Relaxed structures: Ta2TiC3

A uniaxial stress strained Ta2TiC3 along [100]. Positive strain is tensile. Indices refer to the conventional cell of the ordered crystal (C2/m). On the cubic axes of the simpler crystal in which Ti and Ta aren't told apart, [100] is of the type <611>. The atoms and the rest of the lattice relaxed, so that the only stress is the imposed one.

Ta2TiC3 (C2/m), -1.5% uniaxial strain along [100], relaxed in PBEsol (VASP):
{"group": "C2/m", "cell": {"a": 13.36, "b": 3.12, "c": 6.229, "beta": 102.89}, "sites": [["C", "2a", 0, 0, 0], ["C", "2c", 0, 0, 0.5], ["C", "4i", 0.1667, 0.5, 0.3302], ["C", "4i", 0.168, 0.5, 0.8373], ["Ta", "4i", 0.0003, 0.5, 0.2447], ["Ta", "4i", 0.1676, 0, 0.5863], ["Ti", "4i", 0.1682, 0, 0.0822]]}

Ta2TiC3 (C2/m), -3% uniaxial strain along [100], relaxed in PBEsol (VASP):
{"group": "C2/m", "cell": {"a": 13.156, "b": 3.128, "c": 6.238, "beta": 102.42}, "sites": [["C", "2a", 0, 0, 0], ["C", "2c", 0, 0, 0.5], ["C", "4i", 0.1666, 0.5, 0.3304], ["C", "4i", 0.1684, 0.5, 0.8373], ["Ta", "4i", 0.0002, 0.5, 0.2439], ["Ta", "4i", 0.1674, 0, 0.5864], ["Ti", "4i", 0.1681, 0, 0.0819]]}

Ta2TiC3 (C2/m), -4.5% uniaxial strain along [100], relaxed in PBEsol (VASP):
{"group": "C2/m", "cell": {"a": 12.953, "b": 3.137, "c": 6.244, "beta": 101.87}, "sites": [["C", "2a", 0, 0, 0], ["C", "2c", 0, 0, 0.5], ["C", "4i", 0.1665, 0.5, 0.3306], ["C", "4i", 0.1689, 0.5, 0.8373], ["Ta", "4i", 0.0001, 0.5, 0.2433], ["Ta", "4i", 0.1674, 0, 0.5866], ["Ti", "4i", 0.168, 0, 0.0815]]}

Ta2TiC3 (C2/m), -4.5% uniaxial strain along [100], other dimensions held, relaxed in PBEsol (VASP):
{"group": "C2/m", "cell": {"a": 12.953, "b": 3.112, "c": 6.205, "beta": 102.72}, "sites": [["C", "2a", 0, 0, 0], ["C", "2c", 0, 0, 0.5], ["C", "4i", 0.1664, 0.5, 0.3299], ["C", "4i", 0.169, 0.5, 0.8381], ["Ta", "4i", 0.0001, 0.5, 0.7562], ["Ta", "4i", 0.1675, 0, 0.5865], ["Ti", "4i", 0.1678, 0, 0.0817]]}
